Relaxed structures: Ca2Pt4Al3Si

One point defect at a time was put into Ca2Pt4Al3Si: Ca vacancy; Al-on-Pt antisite (site 1 of 3); Ca-on-Pt antisite (site 1 of 3). The perfect cell has 30 atoms. Its lattice was held, and the atoms relaxed.

Ca2Pt4Al3Si (P-4m2), relaxed in r2SCAN:
{"group": "P-4m2", "cell": {"a": 4.165, "c": 10.479}, "sites": [["Al", "1c", 0.5, 0.5, 0.5], ["Al", "2g", 0, 0.5, 0.1335], ["Ca", "2g", 0, 0.5, 0.7436], ["Pt", "1a", 0, 0, 0], ["Pt", "1b", 0.5, 0.5, 0], ["Pt", "2g", 0, 0.5, 0.3711], ["Si", "1d", 0, 0, 0.5]]}

Ca2Pt4Al3Si (P-4m2), relaxed in PBEsol:
{"group": "P-4m2", "cell": {"a": 4.131, "c": 10.515}, "sites": [["Al", "1c", 0.5, 0.5, 0.5], ["Al", "2g", 0, 0.5, 0.1344], ["Ca", "2g", 0, 0.5, 0.7442], ["Pt", "1a", 0, 0, 0], ["Pt", "1b", 0.5, 0.5, 0], ["Pt", "2g", 0, 0.5, 0.3706], ["Si", "1d", 0, 0, 0.5]]}

A neutral Ca vacancy in Ca2Pt4Al3Si (P-4m2), 30-atom cell, relaxed in r2SCAN:
29
Lattice="4.1647 4.1647 0 -8.3294 4.1647 0 0 0 10.4788" pbc="T T T"
Pt -4.165 4.165 0.04
Pt -2.082 6.247 0.031
Al -2.013 4.103 1.404
Al -6.316 4.226 1.404
Al 2.082 4.165 1.446
Ca -4.178 2.111 2.67
Ca -4.151 6.218 2.67
Pt -6.255 4.132 3.889
Pt -2.075 4.197 3.889
Pt 2.082 4.165 3.926
Al -2.037 2.108 5.19
Al 2.037 2.056 5.19
Si -4.165 4.165 5.219
Si -0.002 4.173 5.221
Si -4.163 8.321 5.221
Al -2.082 6.247 5.271
Pt -4.14 2.104 6.594
Pt 0 2.082 6.587
Pt -4.19 6.226 6.594
Ca -6.261 4.159 7.809
Ca -2.069 4.171 7.809
Ca 2.082 4.165 7.762
Al -4.166 2.094 9.105
Al 0 2.082 9.082
Al -4.163 6.235 9.105
Pt -2.077 2.06 10.469
Pt 2.077 2.105 10.469
Pt 0.025 4.162 10.46
Pt 4.14 4.167 10.46

A neutral Ca vacancy in Ca2Pt4Al3Si (P-4m2), 30-atom cell, relaxed in PBEsol:
29
Lattice="4.1311 4.1311 0 -8.2621 4.1311 0 0 0 10.5147" pbc="T T T"
Pt -4.131 4.131 0.05
Pt -2.066 6.197 0.039
Al -1.989 4.064 1.423
Al -6.273 4.198 1.423
Al 2.066 4.131 1.456
Ca -4.148 2.101 2.675
Ca -4.115 6.161 2.675
Pt -6.21 4.1 3.901
Pt 2.066 4.131 3.929
Pt -2.052 4.162 3.901
Al 2.028 2.044 5.211
Al -2.028 2.087 5.211
Si -4.131 4.131 5.232
Si 0.004 4.144 5.244
Si -4.135 8.249 5.244
Al -2.066 6.197 5.291
Pt -4.106 2.092 6.624
Pt 0 2.066 6.61
Pt -4.156 6.17 6.624
Ca -6.215 4.126 7.838
Ca -2.047 4.136 7.838
Ca 2.066 4.131 7.798
Al -4.138 2.084 9.125
Al 0 2.066 9.097
Al -4.124 6.178 9.125
Pt -2.061 2.044 10.498
Pt 2.061 2.087 10.498
Pt 0.025 4.13 10.489
Pt 4.106 4.132 10.489

A neutral Al-on-Pt antisite (site 1 of 3) in Ca2Pt4Al3Si (P-4m2), 30-atom cell, relaxed in r2SCAN:
{"group": "C222", "cell": {"a": 5.89, "b": 17.669, "c": 10.479}, "sites": [["Al", "2a", 0, 0, 0], ["Al", "2c", 0, 0.5, 0.5], ["Al", "4h", 0, 0.1723, 0.5], ["Al", "4k", 0.25, 0.25, 0.1219], ["Al", "8l", 0.2356, 0.4173, 0.8577], ["Ca", "4k", 0.25, 0.25, 0.753], ["Ca", "8l", 0.2422, 0.0841, 0.2587], ["Pt", "2b", 0, 0.5, 0], ["Pt", "4g", 0, 0.1585, 0], ["Pt", "4g", 0, 0.3367, 0], ["Pt", "4k", 0.25, 0.25, 0.3622], ["Pt", "8l", 0.2487, 0.4139, 0.6222], ["Si", "2d", 0, 0, 0.5], ["Si", "4h", 0, 0.3297, 0.5]]}

A neutral Al-on-Pt antisite (site 1 of 3) in Ca2Pt4Al3Si (P-4m2), 30-atom cell, relaxed in PBEsol:
{"group": "C222", "cell": {"a": 5.842, "b": 17.527, "c": 10.515}, "sites": [["Al", "2a", 0, 0, 0], ["Al", "2c", 0, 0.5, 0.5], ["Al", "4h", 0, 0.1715, 0.5], ["Al", "4k", 0.25, 0.25, 0.1247], ["Al", "8l", 0.2355, 0.4168, 0.857], ["Ca", "4k", 0.25, 0.25, 0.752], ["Ca", "8l", 0.2425, 0.084, 0.2586], ["Pt", "2b", 0, 0.5, 0], ["Pt", "4g", 0, 0.1592, 0], ["Pt", "4g", 0, 0.3363, 0], ["Pt", "4k", 0.25, 0.25, 0.3629], ["Pt", "8l", 0.2487, 0.4142, 0.6233], ["Si", "2d", 0, 0, 0.5], ["Si", "4h", 0, 0.3301, 0.5]]}

A neutral Ca-on-Pt antisite (site 1 of 3) in Ca2Pt4Al3Si (P-4m2), 30-atom cell, relaxed in r2SCAN:
{"group": "C222", "cell": {"a": 5.89, "b": 17.669, "c": 10.479}, "sites": [["Al", "2c", 0, 0.5, 0.5], ["Al", "4h", 0, 0.1678, 0.5], ["Al", "4k", 0.25, 0.25, 0.1332], ["Al", "8l", 0.2149, 0.4077, 0.8555], ["Ca", "2a", 0, 0, 0], ["Ca", "4k", 0.25, 0.25, 0.7394], ["Ca", "8l", 0.2427, 0.0854, 0.2647], ["Pt", "2b", 0, 0.5, 0], ["Pt", "4g", 0, 0.1643, 0], ["Pt", "4g", 0, 0.3312, 0], ["Pt", "4k", 0.25, 0.25, 0.3723], ["Pt", "8l", 0.2498, 0.4163, 0.6261], ["Si", "2d", 0, 0, 0.5], ["Si", "4h", 0, 0.3337, 0.5]]}

A neutral Ca-on-Pt antisite (site 1 of 3) in Ca2Pt4Al3Si (P-4m2), 30-atom cell, relaxed in PBEsol:
{"group": "C222", "cell": {"a": 5.842, "b": 17.527, "c": 10.515}, "sites": [["Al", "2c", 0, 0.5, 0.5], ["Al", "4h", 0, 0.1681, 0.5], ["Al", "4k", 0.25, 0.25, 0.1341], ["Al", "8l", 0.2164, 0.408, 0.8546], ["Ca", "2a", 0, 0, 0], ["Ca", "4k", 0.25, 0.25, 0.7398], ["Ca", "8l", 0.2424, 0.0852, 0.2646], ["Pt", "2b", 0, 0.5, 0], ["Pt", "4g", 0, 0.1645, 0], ["Pt", "4g", 0, 0.3315, 0], ["Pt", "4k", 0.25, 0.25, 0.3712], ["Pt", "8l", 0.2498, 0.4161, 0.626], ["Si", "2d", 0, 0, 0.5], ["Si", "4h", 0, 0.3332, 0.5]]}
